Relaxed structures: TiRuO4

One point defect at a time was put into TiRuO4: O vacancy (next to 2 Ru and 1 Ti); Ru vacancy; O interstitial. The perfect cell has 24 atoms. Its lattice was held, and the atoms relaxed.

A neutral O vacancy (next to 2 Ru and 1 Ti) in TiRuO4 (P-421m), 24-atom cell, relaxed in PBE (VASP):
23
Lattice="-4.6682 4.6682 0 -4.6682 -4.6682 0 4.6682 0 5.8815" pbc="T T T"
Ti -2.351 -0.017 0.595
O -3.706 -1.372 0.683
Ti -7.085 -0.083 0.689
O -0.953 1.382 0.73
O -5.685 1.317 0.836
O -3.744 3.258 0.754
Ru -4.685 -2.351 2.147
O -3.283 -3.709 2.157
O -6.043 -0.949 2.157
O -1.399 -0.943 2.204
O -3.278 0.935 2.204
Ru -4.684 2.318 2.299
Ru 2.338 0.004 3.63
Ru -2.168 0.166 3.628
O -0.971 -3.305 3.745
O 0.969 -1.366 3.728
O -0.837 1.497 3.655
Ti 0.012 -2.322 5.093
O -1.412 -0.948 5.126
O -3.282 0.922 5.126
O 1.365 1.035 5.12
O -1.299 3.699 5.12
Ti -0.125 2.209 5.451

A neutral Ru vacancy in TiRuO4 (P-421m), 24-atom cell, relaxed in PBE (VASP):
23
Lattice="-4.6682 4.6682 0 -4.6682 -4.6682 0 4.6682 0 5.8815" pbc="T T T"
Ti -2.334 0 0.458
O -3.727 -1.393 0.711
O -0.941 1.393 0.711
Ti -7.002 0 0.832
O -5.61 1.392 0.839
O -3.727 3.276 0.839
O -3.385 -3.618 2.064
O -5.952 -1.051 2.064
Ru -4.668 -2.334 2.191
O -1.364 -0.97 2.298
O -3.304 0.97 2.298
Ru -4.668 2.334 2.271
Ru -2.334 0 3.634
O -0.898 -3.232 3.669
O -3.723 -1.389 3.677
O 0.898 -1.436 3.669
O -0.945 1.389 3.677
Ti 0 -2.334 5.06
Ti 0 2.334 5.131
O -1.442 -0.892 5.159
O -3.226 0.892 5.159
O 1.32 1.014 5.271
O -1.32 3.654 5.271

A neutral O interstitial in TiRuO4 (P-421m), 24-atom cell, relaxed in PBE (VASP):
25
Lattice="-4.6682 4.6682 0 -4.6682 -4.6682 0 4.6682 0 5.8815" pbc="T T T"
Ti -7.023 0.054 0.666
O -0.923 1.403 0.724
O -3.79 3.339 0.72
O -3.682 -1.472 0.757
Ti -2.415 0.133 0.795
O -5.857 1.547 0.854
O -6.035 -0.985 2.09
O -3.342 -3.705 2.196
Ru -4.676 -2.341 2.235
O -1.433 -0.866 2.187
O -3.331 1.068 2.179
Ru -4.757 2.427 2.24
Ru 2.392 0.013 3.502
Ru -2.377 0.069 3.642
O -0.922 -3.267 3.657
O -3.793 -1.273 3.67
O 0.947 -1.319 3.69
O -1.03 1.452 3.689
O 1.761 1.244 4.942
O -1.436 -0.913 5.121
O 3.194 -0.869 5.141
O -3.33 0.977 5.126
Ti 0.022 -2.256 5.185
Ti -0.122 2.514 5.171
O 0.605 0.691 5.602
